Relaxed structures: Si2GeSn

Films of Si2GeSn with (11-20) faces were cut to different thicknesses. Hydrogen caps every broken bond. The in-plane lattice was held at the bulk's, and all atoms relaxed.

The (11-20) surface of Si2GeSn (P3m1), 10.3 Å film, hydrogen-capped, relaxed in PBE:
28
Lattice="6.7996 0 0 0 7.1268 0 0 0 24.0363" pbc="T T F"
H 3.454 2.107 6.364
H 3.18 5.144 6.579
H 6.601 5.331 6.849
H 0.256 1.773 6.892
Sn 3.841 1.195 7.789
Si 2.848 5.936 7.812
Si 6.437 1.144 8.112
Ge 0.445 5.981 8.109
Si 2.873 2.356 9.902
Sn 3.83 4.756 9.907
Ge 0.436 2.393 10.034
Si 6.459 4.736 10.036
Sn 3.833 1.196 12.018
Si 6.47 1.184 12.018
Ge 0.431 5.945 12.018
Si 2.875 5.922 12.018
Ge 0.436 2.393 14.002
Si 6.459 4.736 14
Si 2.873 2.356 14.135
Sn 3.83 4.756 14.129
Si 6.437 1.144 15.924
Ge 0.445 5.981 15.928
Sn 3.841 1.195 16.247
Si 2.848 5.936 16.224
H 0.256 1.773 17.145
H 6.601 5.331 17.188
H 3.18 5.144 17.458
H 3.454 2.107 17.672
